Relaxed structures: ReVS3Te

Sheets with different numbers of (001) layers were taken from layered ReVS3Te, stacked as in the bulk. Indices refer to the conventional cell of the ordered crystal (Pmn21). Each sheet stands free in vacuum, and its atoms and in-plane lattice relaxed.

A sheet of ReVS3Te (Pmn21), 1 layer, relaxed in PBE+D3(BJ) (GPAW):
6
Lattice="5.5036 0 0 0 3.1883 0 0 0 16.4296" pbc="T T F"
S 3.185 0 6.497
S 0.495 1.594 6.568
Re 4.998 0 8.017
V 2.336 1.594 8.027
S 3.193 0 9.533
Te 0.483 1.594 9.931

A sheet of ReVS3Te (Pmn21), 2 layers, relaxed in PBE+D3(BJ) (GPAW):
12
Lattice="5.5016 0 0 0 3.1852 0 0 0 22.6843" pbc="T T F"
S 3.175 0 6.474
S 0.491 1.593 6.542
Re 4.989 0 7.99
V 2.332 1.593 8.006
S 3.189 0 9.516
Te 0.477 1.593 9.898
S 5.006 0 12.85
S 2.331 1.593 12.776
V 3.168 0 14.309
Re 0.513 1.593 14.294
S 2.314 1.593 15.814
Te 5.026 0 16.208
